Crystal record: Ni2CuAl2 (I4/mmm)

Ni2CuAl2 was built from Co2CuAl2 (I4/mmm; itself made from Al by substitution) by replacing Co by Ni.

Method
The geometry is from PBEsol (VASP, 500 eV cutoff) under symmetry constraints.

Computing times, on virtual CPUs of a shared server
Method | k-points | One run
PBEsol (VASP) | 13×13×13 | 2.5 min on 1 CPU
r2SCAN (VASP) | 13×13×13 | 4.9 min on 2 CPUs
One run is the wall time to compute the 5-atom cell from scratch, at fixed geometry with those k-points, plus any analysis of its bands, orbitals and charges, which differs between methods.

A machine-learned potential finds that this structure, once disturbed, distorts and gains at least 14 meV per atom. The properties listed below are for a state with no moment on Ni. The plasma energy is the unscreened one, from the bands' slopes on the Fermi surface, which was sampled on a fine grid of its own, and not on the k-mesh. It is not the plasmon's energy, which is shifted by transitions between bands. Among metals that have been measured, Drude fits to optical data mostly come within 10% of such values for simple and noble metals. They are up to about 40% lower for transition metals and their compounds, and lower still for strongly correlated ones. The mean over directions is a root mean square. The product ρλ of resistivity and mean free path follows from the Fermi surface alone, which was sampled on a fine grid of its own, and not on the k-mesh. It assumes one mean free path λ for all electrons, and gives neither ρ nor λ by itself. The smaller it is, the less resistivity a thin film's or wire's surfaces add. As a guide to real films it is rough: among metals that have been measured, fits to resistivity against thickness match it for some, and are larger for most, at times tenfold. The mean over directions is a harmonic one.

Structure
{"space_group": "I4/mmm (No. 139)", "abc_angstrom": [2.948, 2.948, 13.708], "angles": [90, 90, 90], "sites": [["Al", "4e", 0, 0, 0.389], ["Ni", "4e", 0, 0, 0.1982], ["Cu", "2a", 0, 0, 0]]}

Stability
At 0 K, PBEsol finds no imaginary vibration at the zone centre.

Properties
Property | PBEsol
Formation energy (eV/atom) | −0.403
Volume per atom (Å³) | 11.91
Drude plasma energy (mean over directions), in eV | 5.84
Resistivity times mean free path, ρλ (mean over directions), in 10⁻¹⁶ Ω m² | 9.2

It has no band gap in PBEsol. The machine-learned potential SevenNet-0 has no result, as it relaxes the parent to another structure. The force field EAM has no result, as it relaxes the parent to another structure.